Relaxed structures: MgYPt2Si2

In MgYPt2Si2, every Pt atom was replaced by Ni, Cu or Ag. Each began in the structure of MgYPt2Si2, and the atoms and the lattice relaxed within its symmetry.

MgYPt2Si2 (P-3m1), relaxed in r2SCAN (our DFT code):
{"group": "P-3m1", "cell": {"a": 4.218, "c": 6.798}, "sites": [["Mg", "1b", 0, 0, 0.5], ["Pt", "2d", "1/3", "2/3", 0.294], ["Si", "2d", "1/3", "2/3", 0.708], ["Y", "1a", 0, 0, 0]]}

MgYPt2Si2 (P-3m1), relaxed in LDA (GPAW):
{"group": "P-3m1", "cell": {"a": 4.189, "c": 6.609}, "sites": [["Mg", "1b", 0, 0, 0.5], ["Pt", "2d", "1/3", "2/3", 0.2942], ["Si", "2d", "1/3", "2/3", 0.7121], ["Y", "1a", 0, 0, 0]]}

MgYPt2Si2 (P-3m1), relaxed in SCAN (VASP):
{"group": "P-3m1", "cell": {"a": 4.192, "c": 6.723}, "sites": [["Mg", "1b", 0, 0, 0.5], ["Pt", "2d", "1/3", "2/3", 0.2946], ["Si", "2d", "1/3", "2/3", 0.7014], ["Y", "1a", 0, 0, 0]]}

MgYNi2Si2 (P-3m1), relaxed in PBEsol (our DFT code):
{"group": "P-3m1", "cell": {"a": 4.029, "c": 6.538}, "sites": [["Mg", "1b", 0, 0, 0.5], ["Ni", "2d", "1/3", "2/3", 0.3248], ["Si", "2d", "1/3", "2/3", 0.7136], ["Y", "1a", 0, 0, 0]]}

MgYNi2Si2 (P-3m1), relaxed in LDA (GPAW):
{"group": "P-3m1", "cell": {"a": 3.991, "c": 6.476}, "sites": [["Mg", "1b", 0, 0, 0.5], ["Ni", "2d", "1/3", "2/3", 0.3254], ["Si", "2d", "1/3", "2/3", 0.714], ["Y", "1a", 0, 0, 0]]}

MgYNi2Si2 (P-3m1), relaxed in SCAN (VASP):
{"group": "P-3m1", "cell": {"a": 4.025, "c": 6.591}, "sites": [["Mg", "1b", 0, 0, 0.5], ["Ni", "2d", "1/3", "2/3", 0.3294], ["Si", "2d", "1/3", "2/3", 0.7101], ["Y", "1a", 0, 0, 0]]}

MgYCu2Si2 (P-3m1), relaxed in PBEsol (our DFT code):
{"group": "P-3m1", "cell": {"a": 4.084, "c": 6.668}, "sites": [["Cu", "2d", "1/3", "2/3", 0.3038], ["Mg", "1b", 0, 0, 0.5], ["Si", "2d", "1/3", "2/3", 0.7341], ["Y", "1a", 0, 0, 0]]}

MgYCu2Si2 (P-3m1), relaxed in LDA (GPAW):
{"group": "P-3m1", "cell": {"a": 4.045, "c": 6.597}, "sites": [["Cu", "2d", "1/3", "2/3", 0.3045], ["Mg", "1b", 0, 0, 0.5], ["Si", "2d", "1/3", "2/3", 0.7343], ["Y", "1a", 0, 0, 0]]}

MgYCu2Si2 (P-3m1), relaxed in SCAN (VASP):
{"group": "P-3m1", "cell": {"a": 4.076, "c": 6.736}, "sites": [["Cu", "2d", "1/3", "2/3", 0.3066], ["Mg", "1b", 0, 0, 0.5], ["Si", "2d", "1/3", "2/3", 0.7308], ["Y", "1a", 0, 0, 0]]}

MgYAg2Si2 (P-3m1), relaxed in PBEsol (our DFT code):
{"group": "P-3m1", "cell": {"a": 4.315, "c": 6.768}, "sites": [["Ag", "2d", "1/3", "2/3", 0.3061], ["Mg", "1b", 0, 0, 0.5], ["Si", "2d", "1/3", "2/3", 0.7559], ["Y", "1a", 0, 0, 0]]}

MgYAg2Si2 (P-3m1), relaxed in LDA (GPAW):
{"group": "P-3m1", "cell": {"a": 4.272, "c": 6.705}, "sites": [["Ag", "2d", "1/3", "2/3", 0.3058], ["Mg", "1b", 0, 0, 0.5], ["Si", "2d", "1/3", "2/3", 0.7555], ["Y", "1a", 0, 0, 0]]}

MgYAg2Si2 (P-3m1), relaxed in SCAN (VASP):
{"group": "P-3m1", "cell": {"a": 4.31, "c": 6.853}, "sites": [["Ag", "2d", "1/3", "2/3", 0.3105], ["Mg", "1b", 0, 0, 0.5], ["Si", "2d", "1/3", "2/3", 0.7525], ["Y", "1a", 0, 0, 0]]}

MgYCu2Si2 (P-3m1), held on the lattice of MgYPt2Si2, relaxed in r2SCAN (our DFT code):
{"group": "P-3m1", "cell": {"a": 4.218, "c": 6.798}, "sites": [["Cu", "2d", "1/3", "2/3", 0.3075], ["Mg", "1b", 0, 0, 0.5], ["Si", "2d", "1/3", "2/3", 0.7331], ["Y", "1a", 0, 0, 0]]}

MgYCu2Si2 (P-3m1), held on the lattice of MgYPt2Si2, relaxed in PBEsol (our DFT code):
{"group": "P-3m1", "cell": {"a": 4.216, "c": 6.67}, "sites": [["Cu", "2d", "1/3", "2/3", 0.3026], ["Mg", "1b", 0, 0, 0.5], ["Si", "2d", "1/3", "2/3", 0.7354], ["Y", "1a", 0, 0, 0]]}

MgYCu2Si2 (P-3m1), held on the lattice of MgYPt2Si2, relaxed in LDA (GPAW):
{"group": "P-3m1", "cell": {"a": 4.189, "c": 6.609}, "sites": [["Cu", "2d", "1/3", "2/3", 0.303], ["Mg", "1b", 0, 0, 0.5], ["Si", "2d", "1/3", "2/3", 0.7357], ["Y", "1a", 0, 0, 0]]}

MgYCu2Si2 (P-3m1), held on the lattice of MgYPt2Si2, relaxed in SCAN (VASP):
{"group": "P-3m1", "cell": {"a": 4.193, "c": 6.723}, "sites": [["Cu", "2d", "1/3", "2/3", 0.3096], ["Mg", "1b", 0, 0, 0.5], ["Si", "2d", "1/3", "2/3", 0.7319], ["Y", "1a", 0, 0, 0]]}
